Relaxed structures: MoC

Hydrostatic pressure was applied to MoC. The atoms and the lattice relaxed at each pressure.

MoC (P-6m2), relaxed in RPBE (SIESTA):
{"group": "P-6m2", "cell": {"a": 2.927, "c": 2.834}, "sites": [["C", "1b", 0, 0, 0.5], ["Mo", "1e", "2/3", "1/3", 0]]}

MoC (P-6m2), at 3 GPa, relaxed in PBE (VASP):
{"group": "P-6m2", "cell": {"a": 2.908, "c": 2.821}, "sites": [["C", "1b", 0, 0, 0.5], ["Mo", "1e", "2/3", "1/3", 0]]}

MoC (P-6m2), at 3 GPa, relaxed in LDA (Quantum ESPRESSO):
{"group": "P-6m2", "cell": {"a": 2.87, "c": 2.789}, "sites": [["C", "1b", 0, 0, 0.5], ["Mo", "1e", "2/3", "1/3", 0]]}

MoC (P-6m2), at 3 GPa, relaxed in RPBE (SIESTA):
{"group": "P-6m2", "cell": {"a": 2.917, "c": 2.828}, "sites": [["C", "1b", 0, 0, 0.5], ["Mo", "1e", "2/3", "1/3", 0]]}

MoC (P-6m2), at 6 GPa, relaxed in PBE (VASP):
{"group": "P-6m2", "cell": {"a": 2.899, "c": 2.815}, "sites": [["C", "1b", 0, 0, 0.5], ["Mo", "1e", "2/3", "1/3", 0]]}

MoC (P-6m2), at 6 GPa, relaxed in LDA (Quantum ESPRESSO):
{"group": "P-6m2", "cell": {"a": 2.862, "c": 2.784}, "sites": [["C", "1b", 0, 0, 0.5], ["Mo", "1e", "2/3", "1/3", 0]]}

MoC (P-6m2), at 6 GPa, relaxed in RPBE (SIESTA):
{"group": "P-6m2", "cell": {"a": 2.908, "c": 2.821}, "sites": [["C", "1b", 0, 0, 0.5], ["Mo", "1e", "2/3", "1/3", 0]]}

MoC (P-6m2), at 9 GPa, relaxed in PBE (VASP):
{"group": "P-6m2", "cell": {"a": 2.891, "c": 2.809}, "sites": [["C", "1b", 0, 0, 0.5], ["Mo", "1e", "2/3", "1/3", 0]]}

MoC (P-6m2), at 9 GPa, relaxed in LDA (Quantum ESPRESSO):
{"group": "P-6m2", "cell": {"a": 2.855, "c": 2.778}, "sites": [["C", "1b", 0, 0, 0.5], ["Mo", "1e", "2/3", "1/3", 0]]}

MoC (P-6m2), at 9 GPa, relaxed in RPBE (SIESTA):
{"group": "P-6m2", "cell": {"a": 2.9, "c": 2.815}, "sites": [["C", "1b", 0, 0, 0.5], ["Mo", "1e", "2/3", "1/3", 0]]}

MoC (P-6m2), at 12 GPa, relaxed in PBE (VASP):
{"group": "P-6m2", "cell": {"a": 2.882, "c": 2.803}, "sites": [["C", "1b", 0, 0, 0.5], ["Mo", "1e", "2/3", "1/3", 0]]}

MoC (P-6m2), at 12 GPa, relaxed in LDA (Quantum ESPRESSO):
{"group": "P-6m2", "cell": {"a": 2.848, "c": 2.773}, "sites": [["C", "1b", 0, 0, 0.5], ["Mo", "1e", "2/3", "1/3", 0]]}

MoC (P-6m2), at 12 GPa, relaxed in MS2 (VASP):
{"group": "P-6m2", "cell": {"a": 2.872, "c": 2.798}, "sites": [["C", "1b", 0, 0, 0.5], ["Mo", "1e", "2/3", "1/3", 0]]}

MoC (P-6m2), at 12 GPa, relaxed in RPBE (SIESTA):
{"group": "P-6m2", "cell": {"a": 2.892, "c": 2.809}, "sites": [["C", "1b", 0, 0, 0.5], ["Mo", "1e", "2/3", "1/3", 0]]}
